Relaxed structures: Pb2Ge5SeTe6

In Pb2Ge5SeTe6, every Ge atom was replaced by Zn, Cd or Hg. Each began in the structure of Pb2Ge5SeTe6, and the atoms and the lattice relaxed within its symmetry.

Pb2Ge5SeTe6 (R3m), relaxed in PBEsol (VASP):
{"group": "R3m", "cell": {"a": 4.228, "c": 74.318}, "sites": [["Ge", "3a", 0, 0, 0.0014], ["Ge", "3a", 0, 0, 0.1389], ["Ge", "3a", 0, 0, 0.2892], ["Ge", "3a", 0, 0, 0.4264], ["Ge", "3a", 0, 0, 0.7139], ["Pb", "3a", 0, 0, 0.5716], ["Pb", "3a", 0, 0, 0.8499], ["Se", "3a", 0, 0, 0.4947], ["Te", "3a", 0, 0, 0.0725], ["Te", "3a", 0, 0, 0.2133], ["Te", "3a", 0, 0, 0.36], ["Te", "3a", 0, 0, 0.6476], ["Te", "3a", 0, 0, 0.785], ["Te", "3a", 0, 0, 0.9356]]}

Pb2Cd5SeTe6 (R3m), held on the lattice of Pb2Ge5SeTe6, relaxed in PBEsol (VASP):
{"group": "R3m", "cell": {"a": 4.227, "c": 74.531}, "sites": [["Cd", "3a", 0, 0, 0.2848], ["Cd", "3a", 0, 0, 0.5717], ["Cd", "3a", 0, 0, 0.711], ["Cd", "3a", 0, 0, 0.8587], ["Cd", "3a", 0, 0, 0.9979], ["Pb", "3a", 0, 0, 0.1482], ["Pb", "3a", 0, 0, 0.4275], ["Se", "3a", 0, 0, 0.5054], ["Te", "3a", 0, 0, 0.0673], ["Te", "3a", 0, 0, 0.2149], ["Te", "3a", 0, 0, 0.355], ["Te", "3a", 0, 0, 0.6416], ["Te", "3a", 0, 0, 0.7878], ["Te", "3a", 0, 0, 0.9283]]}
